Relaxed structures: Mo2Al

Films of Mo2Al with (10-11) faces were cut to different thicknesses. Each has the bulk's composition, and bare surfaces. Indices refer to the conventional cell of the ordered crystal (P-3m1). On the cubic axes of the simpler crystal in which Al and Mo aren't told apart, (10-11) is of the type {411}. The in-plane lattice was held at the bulk's, and all atoms relaxed.

Mo2Al (P-3m1), relaxed in PBEsol:
{"group": "P-3m1", "cell": {"a": 4.401, "c": 2.694}, "sites": [["Al", "1a", 0, 0, 0], ["Mo", "2d", "1/3", "2/3", 0.3767]]}

The (10-11) surface of Mo2Al (P-3m1), 4.4 Å film, relaxed in r2SCAN:
6
Lattice="5.1882 0.0025 0 -1.8852 3.9985 0 0 0 16.4756" pbc="T T F"
Mo 4.053 1.911 6.624
Al 1.552 0.732 7.046
Mo 2.414 3.582 7.797
Mo -0.056 2.417 8.679
Al 2.69 1.268 9.43
Mo 0.19 0.089 9.851

The (10-11) surface of Mo2Al (P-3m1), 4.4 Å film, relaxed in PBEsol:
6
Lattice="5.1605 0 0 -1.877 3.9812 0 0 0 16.4756" pbc="T T F"
Mo 4.025 1.898 6.634
Al 1.544 0.728 7.039
Mo 2.401 3.565 7.798
Mo -0.059 2.405 8.677
Al 2.675 1.261 9.437
Mo 0.194 0.091 9.841

The (10-11) surface of Mo2Al (P-3m1), 6.6 Å film, relaxed in r2SCAN:
9
Lattice="5.1882 0.0025 0 -1.8852 3.9985 0 0 0 18.6756" pbc="T T F"
Mo 4.041 1.905 6.613
Al 1.528 0.72 7.051
Mo 2.311 3.533 7.698
Mo 0.035 2.46 8.636
Al 2.829 1.334 9.338
Mo 0.434 0.204 10.04
Mo 1.46 3.132 10.978
Al 4.129 1.947 11.625
Mo 1.616 0.762 12.063

The (10-11) surface of Mo2Al (P-3m1), 6.6 Å film, relaxed in PBEsol:
9
Lattice="5.1605 0 0 -1.877 3.9812 0 0 0 18.6756" pbc="T T F"
Mo 4.032 1.901 6.631
Al 1.527 0.72 7.037
Mo 2.312 3.523 7.711
Mo 0.044 2.454 8.645
Al 2.813 1.326 9.338
Mo 0.421 0.199 10.03
Mo 1.437 3.11 10.965
Al 4.098 1.932 11.638
Mo 1.593 0.751 12.045

The (10-11) surface of Mo2Al (P-3m1), 8.8 Å film, relaxed in r2SCAN:
12
Lattice="5.1882 0.0025 0 -1.8852 3.9985 0 0 0 20.8756" pbc="T T F"
Mo 4.043 1.906 6.603
Al 1.545 0.729 7.026
Mo 2.376 3.564 7.736
Mo 0.04 2.463 8.645
Al 2.814 1.327 9.322
Mo 0.387 0.182 9.961
Mo 1.496 3.149 10.914
Al -0.931 2.005 11.554
Mo 1.843 0.869 12.23
Mo 2.81 3.768 13.14
Al 0.338 2.603 13.849
Mo 3.028 1.428 14.272

The (10-11) surface of Mo2Al (P-3m1), 8.8 Å film, relaxed in PBEsol:
12
Lattice="5.1605 0 0 -1.877 3.9812 0 0 0 20.8756" pbc="T T F"
Mo 4.04 1.905 6.631
Al 1.548 0.73 7.019
Mo 2.379 3.555 7.757
Mo 0.051 2.457 8.658
Al 2.803 1.322 9.322
Mo 0.389 0.183 9.969
Mo 1.483 3.132 10.907
Al -0.932 1.994 11.554
Mo 1.821 0.858 12.218
Mo 2.776 3.742 13.119
Al 0.324 2.586 13.857
Mo 2.992 1.411 14.245

The (10-11) surface of Mo2Al (P-3m1), 11.0 Å film, relaxed in r2SCAN:
15
Lattice="5.1882 0.0025 0 -1.8852 3.9985 0 0 0 23.0756" pbc="T T F"
Mo 4.055 1.912 6.59
Al 1.55 0.731 7.014
Mo 2.365 3.559 7.702
Mo 0.034 2.46 8.627
Al 2.824 1.332 9.299
Mo 0.41 0.193 9.99
Mo 1.497 3.149 10.931
Al 4.243 2 11.538
Mo 1.801 0.849 12.145
Mo 2.887 3.805 13.085
Al 0.473 2.667 13.777
Mo 3.263 1.539 14.449
Mo 0.933 0.44 15.374
Al 1.747 3.267 16.061
Mo -0.758 2.086 16.485

The (10-11) surface of Mo2Al (P-3m1), 11.0 Å film, relaxed in PBEsol:
15
Lattice="5.1605 0 0 -1.877 3.9812 0 0 0 23.0756" pbc="T T F"
Mo 4.049 1.909 6.624
Al 1.552 0.732 7.016
Mo 2.367 3.549 7.73
Mo 0.048 2.456 8.65
Al 2.813 1.326 9.307
Mo 0.411 0.194 10.001
Mo 1.486 3.134 10.93
Al 4.219 1.989 11.538
Mo 1.792 0.845 12.145
Mo 2.867 3.785 13.075
Al 0.465 2.652 13.769
Mo 3.23 1.523 14.425
Mo 0.911 0.43 15.345
Al 1.726 3.247 16.06
Mo -0.771 2.069 16.452
